Relaxed structures: Cu2AlGaSe4

In Cu2AlGaSe4, every Cu atom was replaced by Li, Ag or Au. Each began in the structure of Cu2AlGaSe4, and the atoms and the lattice relaxed within its symmetry.

Cu2AlGaSe4 (I-4), relaxed in HSE06 (VASP):
{"group": "I-4", "cell": {"a": 5.654, "c": 11.091}, "sites": [["Al", "2c", 0, 0.5, 0.25], ["Cu", "2a", 0, 0, 0], ["Cu", "2d", 0, 0.5, 0.75], ["Ga", "2b", 0, 0, 0.5], ["Se", "8g", 0.2454, 0.7483, 0.3741]]}

Cu2AlGaSe4 (I-4), relaxed in rSCAN (VASP):
{"group": "I-4", "cell": {"a": 5.601, "c": 11.066}, "sites": [["Al", "2c", 0, 0.5, 0.25], ["Cu", "2a", 0, 0, 0], ["Cu", "2d", 0, 0.5, 0.75], ["Ga", "2b", 0, 0, 0.5], ["Se", "8g", 0.248, 0.2495, 0.126]]}

Li2AlGaSe4 (I-4), relaxed in PBEsol (VASP):
{"group": "I-4", "cell": {"a": 5.853, "c": 10.738}, "sites": [["Al", "2c", 0, 0.5, 0.25], ["Ga", "2b", 0, 0, 0.5], ["Li", "2a", 0, 0, 0], ["Li", "2d", 0, 0.5, 0.75], ["Se", "8g", 0.2318, 0.7495, 0.3738]]}

Ag2AlGaSe4 (I-4), relaxed in HSE06 (VASP):
{"group": "I-4", "cell": {"a": 6.018, "c": 11.011}, "sites": [["Ag", "2a", 0, 0, 0], ["Ag", "2d", 0, 0.5, 0.75], ["Al", "2c", 0, 0.5, 0.25], ["Ga", "2b", 0, 0, 0.5], ["Se", "8g", 0.2138, 0.7486, 0.3739]]}

Au2AlGaSe4 (I-4), unstable to distortion according to a learned potential, relaxed in PBEsol (VASP):
{"group": "I-4", "cell": {"a": 5.845, "c": 11.248}, "sites": [["Al", "2c", 0, 0.5, 0.25], ["Au", "2a", 0, 0, 0], ["Au", "2d", 0, 0.5, 0.75], ["Ga", "2b", 0, 0, 0.5], ["Se", "8g", 0.2287, 0.7488, 0.3743]]}

Au2AlGaSe4 (I-4), unstable to distortion according to a learned potential, relaxed in r2SCAN (VASP):
{"group": "I-4", "cell": {"a": 5.904, "c": 11.177}, "sites": [["Al", "2c", 0, 0.5, 0.25], ["Au", "2a", 0, 0, 0], ["Au", "2d", 0, 0.5, 0.75], ["Ga", "2b", 0, 0, 0.5], ["Se", "8g", 0.2226, 0.7484, 0.374]]}

Au2AlGaSe4 (I-4), unstable to distortion according to a learned potential, relaxed in rSCAN (VASP):
{"group": "I-4", "cell": {"a": 5.907, "c": 11.174}, "sites": [["Al", "2c", 0, 0.5, 0.25], ["Au", "2a", 0, 0, 0], ["Au", "2d", 0, 0.5, 0.75], ["Ga", "2b", 0, 0, 0.5], ["Se", "8g", 0.2221, 0.7484, 0.374]]}
